Relaxed structures: HfPdGeSi

In HfPdGeSi, every Hf atom was replaced by V, Nb or Mo. Each began in the structure of HfPdGeSi, and the atoms and the lattice relaxed within its symmetry.

HfPdGeSi (Pmn21), relaxed in r2SCAN:
{"group": "Pmn2_1", "cell": {"a": 3.634, "b": 5.758, "c": 6.63}, "sites": [["Ge", "2a", 0, 0.8828, 0.4271], ["Hf", "2a", 0, 0.7779, 0.8233], ["Pd", "2a", 0, 0.2797, 0.683], ["Si", "2a", 0, 0.4094, 0.0666]]}

HfPdGeSi (Pmn21), relaxed in r2SCAN+D3(BJ)-ATM:
{"group": "Pmn2_1", "cell": {"a": 3.622, "b": 5.74, "c": 6.605}, "sites": [["Ge", "2a", 0, 0.8824, 0.4269], ["Hf", "2a", 0, 0.7783, 0.8239], ["Pd", "2a", 0, 0.2801, 0.6824], ["Si", "2a", 0, 0.409, 0.0668]]}

HfPdGeSi (Pmn21), relaxed in HSE06:
{"group": "Pmn2_1", "cell": {"a": 3.631, "b": 5.764, "c": 6.627}, "sites": [["Ge", "2a", 0, 0.879, 0.4258], ["Hf", "2a", 0, 0.7797, 0.8239], ["Pd", "2a", 0, 0.2788, 0.683], ["Si", "2a", 0, 0.41, 0.0673]]}

HfPdGeSi (Pmn21), relaxed in HISS:
{"group": "Pmn2_1", "cell": {"a": 3.609, "b": 5.747, "c": 6.638}, "sites": [["Ge", "2a", 0, 0.8794, 0.4279], ["Hf", "2a", 0, 0.7789, 0.8231], ["Pd", "2a", 0, 0.2772, 0.6837], ["Si", "2a", 0, 0.4083, 0.0653]]}

VPdGeSi (Pmn21), relaxed in PBEsol:
{"group": "Pmn2_1", "cell": {"a": 2.896, "b": 5.971, "c": 6.673}, "sites": [["Ge", "2a", 0, 0.9366, 0.4586], ["Pd", "2a", 0, 0.2704, 0.6883], ["Si", "2a", 0, 0.4345, 0.0474], ["V", "2a", 0, 0.7545, 0.8057]]}

VPdGeSi (Pmn21), relaxed in r2SCAN+D3(BJ)-ATM:
{"group": "Pmn2_1", "cell": {"a": 2.913, "b": 5.944, "c": 6.711}, "sites": [["Ge", "2a", 0, 0.9354, 0.4588], ["Pd", "2a", 0, 0.2701, 0.689], ["Si", "2a", 0, 0.4346, 0.0475], ["V", "2a", 0, 0.7547, 0.8047]]}

VPdGeSi (Pmn21), relaxed in HISS:
{"group": "Pmn2_1", "cell": {"a": 2.9, "b": 5.89, "c": 6.75}, "sites": [["Ge", "2a", 0, 0.9353, 0.4602], ["Pd", "2a", 0, 0.2661, 0.6916], ["Si", "2a", 0, 0.4365, 0.0462], ["V", "2a", 0, 0.7538, 0.802]]}

NbPdGeSi (Pmn21), relaxed in PBEsol:
{"group": "Pmn2_1", "cell": {"a": 3.419, "b": 5.774, "c": 6.522}, "sites": [["Ge", "2a", 0, 0.9021, 0.4345], ["Nb", "2a", 0, 0.7744, 0.8177], ["Pd", "2a", 0, 0.2804, 0.6828], ["Si", "2a", 0, 0.4233, 0.065]]}

NbPdGeSi (Pmn21), relaxed in r2SCAN+D3(BJ)-ATM:
{"group": "Pmn2_1", "cell": {"a": 3.444, "b": 5.769, "c": 6.553}, "sites": [["Ge", "2a", 0, 0.903, 0.4356], ["Nb", "2a", 0, 0.7733, 0.8159], ["Pd", "2a", 0, 0.2794, 0.6846], ["Si", "2a", 0, 0.4223, 0.0639]]}

NbPdGeSi (Pmn21), relaxed in HISS:
{"group": "Pmn2_1", "cell": {"a": 3.408, "b": 5.768, "c": 6.597}, "sites": [["Ge", "2a", 0, 0.9051, 0.439], ["Nb", "2a", 0, 0.7713, 0.8117], ["Pd", "2a", 0, 0.2734, 0.6872], ["Si", "2a", 0, 0.4245, 0.0621]]}

MoPdGeSi (Pmn21), relaxed in PBEsol:
{"group": "Pmn2_1", "cell": {"a": 2.93, "b": 6.087, "c": 6.712}, "sites": [["Ge", "2a", 0, 0.936, 0.4545], ["Mo", "2a", 0, 0.754, 0.8063], ["Pd", "2a", 0, 0.2694, 0.6916], ["Si", "2a", 0, 0.4393, 0.0476]]}

MoPdGeSi (Pmn21), relaxed in r2SCAN+D3(BJ)-ATM:
{"group": "Pmn2_1", "cell": {"a": 2.952, "b": 6.058, "c": 6.742}, "sites": [["Ge", "2a", 0, 0.9346, 0.4539], ["Mo", "2a", 0, 0.7546, 0.8058], ["Pd", "2a", 0, 0.2695, 0.692], ["Si", "2a", 0, 0.4389, 0.0484]]}

MoPdGeSi (Pmn21), relaxed in HSE06:
{"group": "Pmn2_1", "cell": {"a": 2.92, "b": 6.104, "c": 6.747}, "sites": [["Ge", "2a", 0, 0.9377, 0.4547], ["Mo", "2a", 0, 0.7532, 0.8047], ["Pd", "2a", 0, 0.2675, 0.6928], ["Si", "2a", 0, 0.4426, 0.0478]]}

MoPdGeSi (Pmn21), relaxed in HISS:
{"group": "Pmn2_1", "cell": {"a": 2.901, "b": 6.08, "c": 6.74}, "sites": [["Ge", "2a", 0, 0.9375, 0.4553], ["Mo", "2a", 0, 0.7525, 0.8044], ["Pd", "2a", 0, 0.2662, 0.6932], ["Si", "2a", 0, 0.4429, 0.0471]]}

VPdGeSi (Pmn21), held on the lattice of HfPdGeSi, spin-polarized, relaxed in r2SCAN:
{"group": "Pmn2_1", "cell": {"a": 3.634, "b": 5.76, "c": 6.63}, "sites": [["Ge", "2a", 0, 0.9171, 0.4354], ["Pd", "2a", 0, 0.2693, 0.6956], ["Si", "2a", 0, 0.4249, 0.0659], ["V", "2a", 0, 0.7599, 0.803]]}

VPdGeSi (Pmn21), held on the lattice of HfPdGeSi, spin-polarized, relaxed in PBEsol:
{"group": "Pmn2_1", "cell": {"a": 3.635, "b": 5.722, "c": 6.529}, "sites": [["Ge", "2a", 0, 0.9202, 0.4346], ["Pd", "2a", 0, 0.2716, 0.6906], ["Si", "2a", 0, 0.4276, 0.07], ["V", "2a", 0, 0.7626, 0.8048]]}

VPdGeSi (Pmn21), held on the lattice of HfPdGeSi, spin-polarized, relaxed in r2SCAN+D3(BJ)-ATM:
{"group": "Pmn2_1", "cell": {"a": 3.62, "b": 5.74, "c": 6.608}, "sites": [["Ge", "2a", 0, 0.917, 0.4356], ["Pd", "2a", 0, 0.27, 0.6946], ["Si", "2a", 0, 0.4239, 0.0661], ["V", "2a", 0, 0.7605, 0.8036]]}

VPdGeSi (Pmn21), held on the lattice of HfPdGeSi, spin-polarized, relaxed in HISS (doubtful):
{"group": "Pmn2_1", "cell": {"a": 3.608, "b": 5.748, "c": 6.639}, "sites": [["Ge", "2a", 0, 0.9036, 0.4335], ["Pd", "2a", 0, 0.2617, 0.6966], ["Si", "2a", 0, 0.4144, 0.0618], ["V", "2a", 0, 0.7591, 0.8081]]}
